Relaxed structures: PbSnS2

Films of PbSnS2 with (10-10) faces were cut to different thicknesses. Each has the bulk's composition, and bare surfaces. Indices refer to the conventional cell of the ordered crystal (P-3m1). On the cubic axes of the simpler crystal in which Sn and Pb aren't told apart, (10-10) is of the type {211}. The in-plane lattice was held at the bulk's, and all atoms relaxed.

PbSnS2 (P-3m1), relaxed in r2SCAN:
{"group": "P-3m1", "cell": {"a": 4.164, "c": 20.44}, "sites": [["Pb", "1b", 0, 0, 0.5], ["Pb", "2d", "1/3", "2/3", 0.6713], ["S", "2c", 0, 0, 0.2421], ["S", "2d", "1/3", "2/3", 0.4142], ["S", "2d", "1/3", "2/3", 0.9192], ["Sn", "1a", 0, 0, 0], ["Sn", "2d", "1/3", "2/3", 0.1619]]}

PbSnS2 (P-3m1), relaxed in PBEsol:
{"group": "P-3m1", "cell": {"a": 4.112, "c": 20.175}, "sites": [["Pb", "1b", 0, 0, 0.5], ["Pb", "2d", "1/3", "2/3", 0.6715], ["S", "2c", 0, 0, 0.2416], ["S", "2d", "1/3", "2/3", 0.414], ["S", "2d", "1/3", "2/3", 0.9193], ["Sn", "1a", 0, 0, 0], ["Sn", "2d", "1/3", "2/3", 0.1616]]}

The (10-10) surface of PbSnS2 (P-3m1), 4.7 Å film, relaxed in r2SCAN:
16
Lattice="4.164 0 0 0 20.4439 0 0 0 16.5607" pbc="T T F"
S 2.082 15.715 6.529
Pb 2.082 9.748 6.731
Sn 2.082 19.998 6.773
S 2.082 4.734 6.995
S 0 11.435 7.241
S 0 1.166 7.323
Sn 0 17.107 7.422
Pb 0 6.255 7.866
Pb 2.082 14.189 8.695
Sn 2.082 3.337 9.139
S 2.082 19.278 9.237
S 2.082 9.009 9.32
S 0 15.71 9.565
Sn 0 0.446 9.788
Pb 0 10.696 9.83
S 0 4.729 10.032

The (10-10) surface of PbSnS2 (P-3m1), 4.7 Å film, relaxed in PBEsol:
16
Lattice="4.1115 0 0 0 20.1747 0 0 0 16.5607" pbc="T T F"
S 2.056 15.647 6.529
Pb 2.056 9.449 6.811
Sn 2.056 19.649 6.813
S 2.056 4.781 6.997
S 0 11.203 7.112
S 0 1.149 7.262
Sn 0 16.968 7.541
Pb 0 6.229 8.006
Pb 2.056 13.945 8.554
Sn 2.056 3.206 9.019
S 2.056 19.026 9.299
S 2.056 8.971 9.448
S 0 15.394 9.564
Sn 0 0.526 9.748
Pb 0 10.726 9.75
S 0 4.527 10.032

The (10-10) surface of PbSnS2 (P-3m1), 8.3 Å film, relaxed in r2SCAN:
28
Lattice="4.164 0 0 0 20.4439 0 0 0 20.1215" pbc="T T F"
Pb 2.082 10.833 6.609
S 2.082 15.61 6.649
Sn 2.082 20.353 6.647
S 2.082 5.132 7.066
Sn 0 17.21 7.305
S 0 1.403 7.478
S 0 12.217 7.797
Pb 0 6.503 8.205
S 2.082 8.923 8.386
Sn 2.082 3.188 8.766
Pb 2.082 14.144 8.766
S 2.082 18.931 8.775
S 0 16.031 9.783
Sn 0 0 10.061
Pb 0 10.222 10.061
S 0 4.412 10.338
S 2.082 1.513 11.346
Pb 2.082 6.3 11.356
Sn 2.082 17.256 11.355
S 2.082 11.521 11.735
Pb 0 13.941 11.917
S 0 8.227 12.324
S 0 19.041 12.644
Sn 0 3.234 12.816
S 2.082 15.312 13.056
Sn 2.082 0.091 13.474
S 2.082 4.834 13.472
Pb 2.082 9.611 13.512

The (10-10) surface of PbSnS2 (P-3m1), 8.3 Å film, relaxed in PBEsol:
28
Lattice="4.1115 0 0 0 20.1747 0 0 0 20.1215" pbc="T T F"
Pb 2.056 10.73 6.677
S 2.056 15.487 6.717
Sn 2.056 19.942 6.714
S 2.056 5.106 7.023
Sn 0 17.075 7.383
S 0 1.315 7.488
S 0 12.112 7.867
Pb 0 6.444 8.219
S 2.056 8.784 8.419
Sn 2.056 3.123 8.68
Pb 2.056 14.016 8.847
S 2.056 18.612 8.915
S 0 15.862 9.853
Sn 0 0 10.061
Pb 0 10.087 10.061
S 0 4.312 10.269
S 2.056 1.563 11.206
Pb 2.056 6.159 11.274
Sn 2.056 17.051 11.441
S 2.056 11.391 11.702
Pb 0 13.731 11.902
S 0 8.062 12.255
S 0 18.86 12.633
Sn 0 3.1 12.739
S 2.056 15.068 13.099
Sn 2.056 0.233 13.407
S 2.056 4.688 13.404
Pb 2.056 9.445 13.445

The (10-10) surface of PbSnS2 (P-3m1), 11.9 Å film, relaxed in r2SCAN:
40
Lattice="4.164 0 0 0 20.4439 0 0 0 23.6822" pbc="T T F"
S 2.082 5.236 6.039
S 2.082 15.532 6.434
Pb 2.082 9.863 6.595
Pb 0 6.68 6.941
Sn 2.082 19.646 7.195
S 0 11.406 7.361
Sn 0 16.769 7.436
S 0 0.709 7.9
Sn 2.082 3.628 8.173
Pb 2.082 13.685 8.503
S 2.082 8.545 8.992
S 0 5.091 9.175
S 0 15.24 9.549
S 2.082 18.722 9.649
Pb 0 10.15 10.036
Sn 0 20.31 10.405
S 2.082 2.367 10.98
Pb 2.082 6.706 11.238
S 2.082 12.232 11.381
Sn 2.082 16.826 11.68
Sn 0 3.618 12.002
S 0 8.212 12.301
Pb 0 13.738 12.444
S 0 18.077 12.702
Sn 2.082 0.133 13.277
Pb 2.082 10.293 13.646
S 0 1.722 14.033
S 2.082 5.204 14.133
S 2.082 15.353 14.508
S 0 11.899 14.69
Pb 0 6.759 15.179
Sn 0 16.816 15.51
S 2.082 19.735 15.782
Sn 2.082 3.675 16.247
S 2.082 9.038 16.322
Sn 0 0.798 16.487
Pb 2.082 13.764 16.741
Pb 0 10.581 17.087
S 0 4.912 17.248
S 0 15.208 17.643

The (10-10) surface of PbSnS2 (P-3m1), 11.9 Å film, relaxed in PBEsol:
40
Lattice="4.1115 0 0 0 20.1747 0 0 0 23.6822" pbc="T T F"
S 2.056 5.17 6.231
S 2.056 15.568 6.559
Pb 2.056 9.798 6.764
Pb 0 6.631 7.136
Sn 2.056 19.588 7.235
S 0 11.361 7.565
Sn 0 16.805 7.578
S 0 0.951 7.97
Sn 2.056 3.552 8.359
Pb 2.056 13.641 8.562
S 2.056 8.412 9.08
S 0 5.055 9.403
S 2.056 18.555 9.618
S 0 15.203 9.678
Pb 0 10.054 10.146
Sn 0 20.159 10.453
S 2.056 2.241 11.021
Pb 2.056 6.587 11.276
S 2.056 12.09 11.256
Sn 2.056 16.624 11.61
Sn 0 3.551 12.072
S 0 8.084 12.426
Pb 0 13.588 12.406
S 0 17.934 12.661
Sn 2.056 0.016 13.23
Pb 2.056 10.121 13.537
S 2.056 4.971 14.004
S 0 1.62 14.064
S 2.056 15.12 14.279
S 0 11.762 14.602
Pb 0 6.534 15.12
Sn 0 16.623 15.324
S 2.056 19.223 15.713
Sn 2.056 3.37 16.104
S 2.056 8.814 16.117
Sn 0 0.586 16.447
Pb 2.056 13.544 16.546
Pb 0 10.377 16.918
S 0 4.607 17.123
S 0 15.004 17.451
